Monoclinic TlMn3VO6 from first principles

The starting structure is that of Zn3InGaO6 (R3m), with Ga replaced by V, In replaced by Tl, and Zn replaced by Mn.

Method
VASP relaxed the atoms and the lattice in PBE+U, with PBE PAW potentials (O, V_pv, Mn_pv, Tl_d), a 520 eV cutoff, Gaussian smearing of 0.05 eV, U = 3.25 eV on V d, U = 3.9 eV on Mn d and 6×4×6 k-points along the computed cell's own vectors. r2SCAN was run once at that geometry, with no U, from the same starting spins. The spins are collinear and spin–orbit coupling is left out, so no moment has an orbital part. An atom's moment is the part within a sphere round it, so the atoms' moments needn't add up to the cell's. In a test, such moments on V to Ni lay typically 0.2 to 0.4 μB from measured ordered moments. In a test, a search of spin orders like the one below ended with antiparallel spins for three in four known antiferromagnets, and with parallel ones for seven in eight ferromagnets.

Computing times, on virtual CPUs of a shared Intel Xeon server
Method | k-points | Work | Runs | Total CPU time
PBE+U (VASP) | 6×4×6 | 1 cell of 22 atoms, relaxed | 17 | 53 h
r2SCAN (VASP) | 6×4×6 | 1 cell of 22 atoms, fixed geometry | 1 | 5.6 h
A total includes any relaxation, mostly from another method's geometry, and further runs for band edges, spin states, other properties or references, whose cells and meshes can differ.

In a metal, r2SCAN tends to overstate moments. The PBE+U formation energy is against the pure elements, each relaxed by the same method but with no U on V or Mn. It includes the fitted corrections of Wang et al. (2021) that the Materials Project uses: −0.687 eV for each O, −1.700 eV for each V and −1.668 eV for each Mn. In a test on known compounds, such values lay typically 0.05 eV per atom from measured enthalpies, and over 0.18 in one case of ten. It doesn't show whether the crystal is stable against other compounds.

Structure
The crystal is monoclinic (Cm). Its 22-atom cell in extended XYZ format, in Å:
22
Lattice="-3.5087 0 0 0 -5.9642 -0.029 1.7544 1.065 14.4899" pbc="T T T"
O -0.001 -0.009 3.786
O -0.001 -1.949 10.521
O -0.001 -1.949 6.462
O -0.001 0.078 8.446
O -0.001 0.056 13.242
O -0.001 -2.009 1.096
O -1.755 -2.991 3.772
O -1.755 -4.931 10.507
O -1.755 -4.931 6.448
O -1.755 -2.904 8.431
O -1.755 -2.926 13.228
O -1.755 -4.991 1.081
V -0.001 -1.945 8.53
V -1.755 -4.927 8.516
Mn -0.001 -2.012 3.177
Mn -0.001 0.044 11.206
Mn -0.001 0.054 5.882
Mn -1.755 -4.994 3.162
Mn -1.755 -2.938 11.192
Mn -1.755 -2.928 5.867
Tl -0.001 -1.933 14.432
Tl -1.755 1.049 14.446

Spin moments in μB, in the same order of atoms:
PBE+U: 0.00 −0.03 0.02 0.01 −0.01 0.02 0.00 0.03 −0.02 −0.01 0.01 −0.02 1.83 −1.83 −4.54 4.55 −4.54 4.54 −4.55 4.54 −0.01 0.01
r2SCAN: 0.00 0.04 −0.03 −0.02 −0.01 0.00 0.00 −0.04 0.03 0.02 0.01 0.00 −1.73 1.73 4.41 −4.43 4.40 −4.41 4.43 −4.40 0.01 −0.01

Results
Net spin moment of the 22-atom cell: PBE+U gives 0.00 μB, r2SCAN gives 0.01 μB
Formation energy: PBE+U gives −1.862 eV/atom
Volume: PBE+U gives 13.78 Å³ per atom

In PBE+U the state given has antiparallel spins that cancel, and no gap or one of under 0.1 eV. Its spins started with sizes of 3 μB on V and 5 μB on Mn. The cell was doubled to hold this order. The crystal was first relaxed from a start with parallel spins, and two other patterns of signs were then tried at that geometry. The lower lay 38 meV per atom of Mn or V below the first state, so it was relaxed in its turn and was taken further. The first had parallel spins, with a net moment of 33.92 μB for this cell. An order that wasn't tried may lie lower. While the symmetry was kept, the lowest of these states had partly filled d levels and no gap. So it was relaxed again with no symmetry, which lets the d orbitals fill otherwise. That lowered it by 16 meV per atom, and gave the structure and values here. The orders weren't compared again. Any distortions of under 0.02 Å were then averaged out. The crystal started in the space group R3m and ended in Cm. That change may belong to this one state at 0 K, and need not be seen in a sample.